Relaxed structures: Cu4Al

The outermost plane of Cu on both faces of a (110) film of Cu4Al was replaced by Ni, Ir or Pt. The film has 15 atoms in its cell. They relaxed, at the in-plane lattice that an earlier step gave it.

A (110) film of Cu4Al, about 12 Å thick ({210} on the underlying cubic axes), relaxed in PBEsol:
15
Lattice="3.5998 0 0 -1.7999 4.0534 0 0 0 24.3677" pbc="T T F"
Cu 1.8 3.185 6.665
Cu 0 1.618 7.348
Al 1.8 0.023 8.072
Cu 1.8 2.398 8.994
Cu 0 0.802 9.771
Cu 0 3.243 10.528
Cu 1.8 1.623 11.389
Al 0 0 12.184
Cu 0 2.43 12.978
Cu 1.8 0.81 13.84
Cu 1.8 3.251 14.596
Cu 0 1.655 15.374
Al 0 4.031 16.295
Cu 1.8 2.435 17.02
Cu 0 0.869 17.703

A (110) film of Cu4Al, about 12 Å thick ({210} on the underlying cubic axes), relaxed in r2SCAN:
15
Lattice="3.5998 0 0 -1.7999 4.0534 0 0 0 24.3677" pbc="T T F"
Cu 1.8 3.168 6.624
Cu 0 1.601 7.315
Al 1.8 0.004 8.043
Cu 1.8 2.386 8.967
Cu 0 0.79 9.752
Cu 0 3.238 10.516
Cu 1.8 1.621 11.383
Al 0 0 12.184
Cu 0 2.432 12.984
Cu 1.8 0.815 13.852
Cu 1.8 3.264 14.616
Cu 0 1.667 15.401
Al 0 4.049 16.324
Cu 1.8 2.453 17.053
Cu 0 0.885 17.744

A (110) film of Cu4Al, about 12 Å thick ({210} on the underlying cubic axes), with Ni for the outermost Cu, relaxed in PBEsol:
15
Lattice="3.5998 0 0 -1.7999 4.0534 0 0 0 24.0379" pbc="T T F"
Ni 1.8 3.247 6.598
Cu 0 1.638 7.158
Al 1.8 0.029 7.873
Cu 1.8 2.396 8.825
Cu 0 0.802 9.599
Cu 0 3.249 10.374
Cu 1.8 1.631 11.209
Al 0 0 12.019
Cu 0 2.422 12.829
Cu 1.8 0.805 13.664
Cu 1.8 3.251 14.439
Cu 0 1.658 15.213
Al 0 4.024 16.164
Cu 1.8 2.415 16.88
Ni 0 0.806 17.44

A (110) film of Cu4Al, about 12 Å thick ({210} on the underlying cubic axes), with Ni for the outermost Cu, relaxed in r2SCAN:
15
Lattice="3.5998 0 0 -1.7999 4.0534 0 0 0 24.0379" pbc="T T F"
Ni 1.8 3.23 6.56
Cu 0 1.616 7.129
Al 1.8 0.003 7.847
Cu 1.8 2.379 8.798
Cu 0 0.786 9.582
Cu 0 3.241 10.362
Cu 1.8 1.627 11.204
Al 0 0 12.019
Cu 0 2.426 12.834
Cu 1.8 0.813 13.675
Cu 1.8 3.267 14.456
Cu 0 1.675 15.239
Al 0 4.05 16.19
Cu 1.8 2.438 16.909
Ni 0 0.823 17.478

A (110) film of Cu4Al, about 12 Å thick ({210} on the underlying cubic axes), with Ir for the outermost Cu, relaxed in PBEsol:
15
Lattice="3.5998 0 0 -1.7999 4.0534 0 0 0 24.0379" pbc="T T F"
Ir 1.8 3.276 6.477
Cu 0 1.632 7.101
Al 1.8 0.024 7.877
Cu 1.8 2.38 8.837
Cu 0 0.802 9.604
Cu 0 3.252 10.386
Cu 1.8 1.639 11.2
Al 0 0 12.019
Cu 0 2.414 12.838
Cu 1.8 0.801 13.652
Cu 1.8 3.252 14.433
Cu 0 1.674 15.201
Al 0 4.029 16.161
Cu 1.8 2.421 16.937
Ir 0 0.778 17.561

A (110) film of Cu4Al, about 12 Å thick ({210} on the underlying cubic axes), with Ir for the outermost Cu, relaxed in r2SCAN:
15
Lattice="3.5998 0 0 -1.7999 4.0534 0 0 0 24.0379" pbc="T T F"
Ir 1.8 3.277 6.438
Cu 0 1.626 7.086
Al 1.8 0.004 7.846
Cu 1.8 2.366 8.813
Cu 0 0.79 9.591
Cu 0 3.247 10.372
Cu 1.8 1.638 11.195
Al 0 0 12.019
Cu 0 2.416 12.843
Cu 1.8 0.806 13.666
Cu 1.8 3.264 14.447
Cu 0 1.687 15.224
Al 0 4.05 16.192
Cu 1.8 2.427 16.952
Ir 0 0.776 17.6

A (110) film of Cu4Al, about 12 Å thick ({210} on the underlying cubic axes), with Pt for the outermost Cu, relaxed in PBEsol:
15
Lattice="3.5998 0 0 -1.7999 4.0534 0 0 0 24.0379" pbc="T T F"
Pt 1.8 3.241 6.391
Cu 0 1.606 7.162
Al 0 4.042 7.864
Cu 1.8 2.356 8.822
Cu 0 0.791 9.607
Cu 0 3.239 10.349
Cu 1.8 1.63 11.221
Al 0 0 12.019
Cu 0 2.423 12.817
Cu 1.8 0.814 13.689
Cu 1.8 3.262 14.431
Cu 0 1.698 15.215
Al 1.8 0.011 16.174
Cu 1.8 2.448 16.876
Pt 0 0.812 17.647

A (110) film of Cu4Al, about 12 Å thick ({210} on the underlying cubic axes), with Pt for the outermost Cu, relaxed in r2SCAN:
15
Lattice="3.5998 0 0 -1.7999 4.0534 0 0 0 24.0379" pbc="T T F"
Pt 1.8 3.239 6.346
Cu 0 1.594 7.14
Al 0 4.016 7.84
Cu 1.8 2.339 8.798
Cu 0 0.778 9.591
Cu 0 3.232 10.335
Cu 1.8 1.627 11.219
Al 0 0 12.019
Cu 0 2.427 12.819
Cu 1.8 0.821 13.703
Cu 1.8 3.275 14.447
Cu 0 1.714 15.24
Al 1.8 0.038 16.198
Cu 1.8 2.459 16.898
Pt 0 0.814 17.692
